Relaxed structures: V7Sn

In V7Sn, one V atom in 28 (8-fold site) was replaced by Cr or Nb. All runs used one cell of 32 atoms, in which the atoms and the lattice relaxed.

V7Sn (I4/mmm), relaxed in r2SCAN+SOC:
{"group": "I4/mmm", "cell": {"a": 4.303, "c": 12.281}, "sites": [["Sn", "2b", 0, 0, 0.5], ["V", "2a", 0, 0, 0], ["V", "4e", 0, 0, 0.2481], ["V", "8g", 0, 0.5, 0.138]]}

V7Sn (I4/mmm), relaxed in HSE12s:
{"group": "I4/mmm", "cell": {"a": 4.284, "c": 12.116}, "sites": [["Sn", "2b", 0, 0, 0.5], ["V", "2a", 0, 0, 0], ["V", "4e", 0, 0, 0.2491], ["V", "8g", 0, 0.5, 0.1387]]}

Cr substituting for V (8-fold site) in V7Sn (I4/mmm), 1 in 28, relaxed in r2SCAN:
{"group": "I4mm", "cell": {"a": 6.071, "c": 24.561}, "sites": [["Cr", "2a", 0, 0, 0.8752], ["Sn", "2a", 0, 0, 0.001], ["Sn", "2a", 0, 0, 0.4985], ["Sn", "4b", 0, 0.5, 0.2503], ["V", "2a", 0, 0, 0.1261], ["V", "2a", 0, 0, 0.2501], ["V", "2a", 0, 0, 0.3736], ["V", "2a", 0, 0, 0.6257], ["V", "2a", 0, 0, 0.7503], ["V", "4b", 0, 0.5, 0.1241], ["V", "4b", 0, 0.5, 0.3756], ["V", "4b", 0, 0.5, 0.4998], ["V", "8c", 0.2452, 0.2452, 0.8196], ["V", "8c", 0.2465, 0.2465, 0.9304], ["V", "8c", 0.2486, 0.2486, 0.5689], ["V", "8c", 0.2499, 0.2499, 0.1811]]}

Cr substituting for V (8-fold site) in V7Sn (I4/mmm), 1 in 28, relaxed in PBEsol:
{"group": "I4mm", "cell": {"a": 6.011, "c": 24.5}, "sites": [["Cr", "2a", 0, 0, 0.8748], ["Sn", "2a", 0, 0, 0.0009], ["Sn", "2a", 0, 0, 0.4985], ["Sn", "4b", 0, 0.5, 0.2503], ["V", "2a", 0, 0, 0.1263], ["V", "2a", 0, 0, 0.2501], ["V", "2a", 0, 0, 0.3735], ["V", "2a", 0, 0, 0.626], ["V", "2a", 0, 0, 0.7504], ["V", "4b", 0, 0.5, 0.1238], ["V", "4b", 0, 0.5, 0.3759], ["V", "4b", 0, 0.5, 0.4998], ["V", "8c", 0.2455, 0.2455, 0.8195], ["V", "8c", 0.2467, 0.2467, 0.9304], ["V", "8c", 0.2487, 0.2487, 0.5689], ["V", "8c", 0.25, 0.25, 0.1811]]}

Cr substituting for V (8-fold site) in V7Sn (I4/mmm), 1 in 28, relaxed in r2SCAN+SOC:
{"group": "I4mm", "cell": {"a": 6.07, "c": 24.566}, "sites": [["Cr", "2a", 0, 0, 0.8751], ["Sn", "2a", 0, 0, 0.001], ["Sn", "2a", 0, 0, 0.4984], ["Sn", "4b", 0, 0.5, 0.2503], ["V", "2a", 0, 0, 0.1261], ["V", "2a", 0, 0, 0.2502], ["V", "2a", 0, 0, 0.3736], ["V", "2a", 0, 0, 0.6258], ["V", "2a", 0, 0, 0.7503], ["V", "4b", 0, 0.5, 0.124], ["V", "4b", 0, 0.5, 0.3757], ["V", "4b", 0, 0.5, 0.4998], ["V", "8c", 0.2452, 0.2452, 0.8195], ["V", "8c", 0.2465, 0.2465, 0.9305], ["V", "8c", 0.2486, 0.2486, 0.5688], ["V", "8c", 0.2498, 0.2498, 0.1812]]}

Cr substituting for V (8-fold site) in V7Sn (I4/mmm), 1 in 28, relaxed in HSE06:
{"group": "I4mm", "cell": {"a": 6.049, "c": 24.362}, "sites": [["Cr", "2a", 0, 0, 0.8757], ["Sn", "2a", 0, 0, 0.001], ["Sn", "2a", 0, 0, 0.4983], ["Sn", "4b", 0, 0.5, 0.2503], ["V", "2a", 0, 0, 0.1257], ["V", "2a", 0, 0, 0.2499], ["V", "2a", 0, 0, 0.3739], ["V", "2a", 0, 0, 0.6253], ["V", "2a", 0, 0, 0.7503], ["V", "4b", 0, 0.5, 0.1244], ["V", "4b", 0, 0.5, 0.3752], ["V", "4b", 0, 0.5, 0.4997], ["V", "8c", 0.2451, 0.2451, 0.8202], ["V", "8c", 0.2464, 0.2464, 0.9301], ["V", "8c", 0.2485, 0.2485, 0.569], ["V", "8c", 0.2496, 0.2496, 0.1808]]}

Cr substituting for V (8-fold site) in V7Sn (I4/mmm), 1 in 28, relaxed in HSE12s:
{"group": "I4mm", "cell": {"a": 6.046, "c": 24.228}, "sites": [["Cr", "2a", 0, 0, 0.8755], ["Sn", "2a", 0, 0, 0.0009], ["Sn", "2a", 0, 0, 0.4984], ["Sn", "4b", 0, 0.5, 0.2504], ["V", "2a", 0, 0, 0.1256], ["V", "2a", 0, 0, 0.2499], ["V", "2a", 0, 0, 0.3742], ["V", "2a", 0, 0, 0.6252], ["V", "2a", 0, 0, 0.75], ["V", "4b", 0, 0.5, 0.1244], ["V", "4b", 0, 0.5, 0.3752], ["V", "4b", 0, 0.5, 0.4997], ["V", "8c", 0.2447, 0.2447, 0.8203], ["V", "8c", 0.2467, 0.2467, 0.9302], ["V", "8c", 0.2486, 0.2486, 0.5689], ["V", "8c", 0.2493, 0.2493, 0.1808]]}

Nb substituting for V (8-fold site) in V7Sn (I4/mmm), 1 in 28, relaxed in r2SCAN:
{"group": "I4mm", "cell": {"a": 6.115, "c": 24.6}, "sites": [["Nb", "2a", 0, 0, 0.8732], ["Sn", "2a", 0, 0, 0.0003], ["Sn", "2a", 0, 0, 0.5018], ["Sn", "4b", 0, 0.5, 0.2492], ["V", "2a", 0, 0, 0.1257], ["V", "2a", 0, 0, 0.2496], ["V", "2a", 0, 0, 0.3746], ["V", "2a", 0, 0, 0.6258], ["V", "2a", 0, 0, 0.7482], ["V", "4b", 0, 0.5, 0.0003], ["V", "4b", 0, 0.5, 0.1241], ["V", "4b", 0, 0.5, 0.3762], ["V", "8c", 0.2437, 0.2437, 0.3178], ["V", "8c", 0.2463, 0.2463, 0.4323], ["V", "8c", 0.2495, 0.2495, 0.0695], ["V", "8c", 0.2498, 0.2498, 0.6807]]}

Nb substituting for V (8-fold site) in V7Sn (I4/mmm), 1 in 28, relaxed in PBEsol:
{"group": "I4mm", "cell": {"a": 6.057, "c": 24.515}, "sites": [["Nb", "2a", 0, 0, 0.8732], ["Sn", "2a", 0, 0, 0.0002], ["Sn", "2a", 0, 0, 0.5019], ["Sn", "4b", 0, 0.5, 0.2492], ["V", "2a", 0, 0, 0.1259], ["V", "2a", 0, 0, 0.2497], ["V", "2a", 0, 0, 0.3743], ["V", "2a", 0, 0, 0.626], ["V", "2a", 0, 0, 0.748], ["V", "4b", 0, 0.5, 0.0002], ["V", "4b", 0, 0.5, 0.1239], ["V", "4b", 0, 0.5, 0.3764], ["V", "8c", 0.2435, 0.2435, 0.3178], ["V", "8c", 0.2461, 0.2461, 0.4324], ["V", "8c", 0.2493, 0.2493, 0.0695], ["V", "8c", 0.2497, 0.2497, 0.6807]]}

Nb substituting for V (8-fold site) in V7Sn (I4/mmm), 1 in 28, relaxed in r2SCAN+SOC:
{"group": "I4mm", "cell": {"a": 6.114, "c": 24.603}, "sites": [["Nb", "2a", 0, 0, 0.8733], ["Sn", "2a", 0, 0, 0.0003], ["Sn", "2a", 0, 0, 0.5019], ["Sn", "4b", 0, 0.5, 0.2492], ["V", "2a", 0, 0, 0.1258], ["V", "2a", 0, 0, 0.2496], ["V", "2a", 0, 0, 0.3746], ["V", "2a", 0, 0, 0.6258], ["V", "2a", 0, 0, 0.7482], ["V", "4b", 0, 0.5, 0.0003], ["V", "4b", 0, 0.5, 0.1241], ["V", "4b", 0, 0.5, 0.3762], ["V", "8c", 0.2438, 0.2438, 0.3177], ["V", "8c", 0.2462, 0.2462, 0.4324], ["V", "8c", 0.2494, 0.2494, 0.0695], ["V", "8c", 0.2497, 0.2497, 0.6807]]}

Nb substituting for V (8-fold site) in V7Sn (I4/mmm), 1 in 28, relaxed in HSE06:
{"group": "I4mm", "cell": {"a": 6.096, "c": 24.39}, "sites": [["Nb", "2a", 0, 0, 0.8729], ["Sn", "2a", 0, 0, 0.0002], ["Sn", "2a", 0, 0, 0.5019], ["Sn", "4b", 0, 0.5, 0.2492], ["V", "2a", 0, 0, 0.1256], ["V", "2a", 0, 0, 0.2501], ["V", "2a", 0, 0, 0.3754], ["V", "2a", 0, 0, 0.6253], ["V", "2a", 0, 0, 0.748], ["V", "4b", 0, 0.5, 0.0003], ["V", "4b", 0, 0.5, 0.1245], ["V", "4b", 0, 0.5, 0.3758], ["V", "8c", 0.2429, 0.2429, 0.318], ["V", "8c", 0.246, 0.246, 0.4319], ["V", "8c", 0.2494, 0.2494, 0.07], ["V", "8c", 0.2496, 0.2496, 0.6804]]}

Nb substituting for V (8-fold site) in V7Sn (I4/mmm), 1 in 28, relaxed in HSE12s:
{"group": "I4mm", "cell": {"a": 6.091, "c": 24.267}, "sites": [["Nb", "2a", 0, 0, 0.8728], ["Sn", "2a", 0, 0, 0.0003], ["Sn", "2a", 0, 0, 0.502], ["Sn", "4b", 0, 0.5, 0.2492], ["V", "2a", 0, 0, 0.1256], ["V", "2a", 0, 0, 0.25], ["V", "2a", 0, 0, 0.3754], ["V", "2a", 0, 0, 0.6252], ["V", "2a", 0, 0, 0.748], ["V", "4b", 0, 0.5, 0.0004], ["V", "4b", 0, 0.5, 0.1246], ["V", "4b", 0, 0.5, 0.3757], ["V", "8c", 0.2427, 0.2427, 0.3177], ["V", "8c", 0.2462, 0.2462, 0.4321], ["V", "8c", 0.2494, 0.2494, 0.07], ["V", "8c", 0.2495, 0.2495, 0.6804]]}
